Orthorhombic Ti2TaGe3 from first principles

Ti2TaGe3 was built from Ti2MoAl3 (Cmmm) by replacing Mo by Ta, then replacing Al by Ge.

We optimised the atoms and lattice with plane-wave r2SCAN in VASP, keeping the symmetry. For comparison we relaxed it with PBEsol (Quantum ESPRESSO) and the machine-learned potential PET-MAD-S 1.6.

Computing times, on virtual CPUs of a shared AMD EPYC server
Method | k-points | One run
r2SCAN (VASP) | 10×10×9 | not given
r2SCAN (GPAW) | 10×10×9 | 8.8 min on 8 CPUs
PBEsol (Quantum ESPRESSO) | 10×10×9 | not given
PET-MAD-S 1.6 | n/a | 1.5 s on 1 CPU
One run is the wall time to compute the 6-atom cell from scratch, at fixed geometry with those k-points, plus any analysis of its bands, orbitals and charges, which differs between methods.

The cell's proportions changed by 28% as it relaxed. The density of states is a broadened average over interpolated bands, and can be 20% or more from the value at the Fermi level itself.

Orthorhombic, Cmmm (No. 65), with a = 4.727 Å, b = 10.993 Å, c = 3.747 Å
Ge 2c (0, 1/2, 1/2), 4j (0, 0.1703, 1/2)
Ti 4i (0, 0.3349, 0)
Ta 2a (0, 0, 0)

Method | Formation energy (eV/atom) | Volume per atom (Å³) | Bulk modulus (GPa) | Density of states at E_F (states/eV per atom)
r2SCAN | −0.361 | 16.22 | n/a | 0.51
PBEsol | −0.423 | 15.83 | n/a | 0.57
PET-MAD-S 1.6 | −0.350 | 16.15 | 130 | n/a

It has no band gap in r2SCAN, and the states at the Fermi level are mainly Ti d and Ta d.

At 0 K, PET-MAD-S 1.6 finds it unstable, with imaginary vibration in a supercell of 48 atoms (down to 38i cm⁻¹).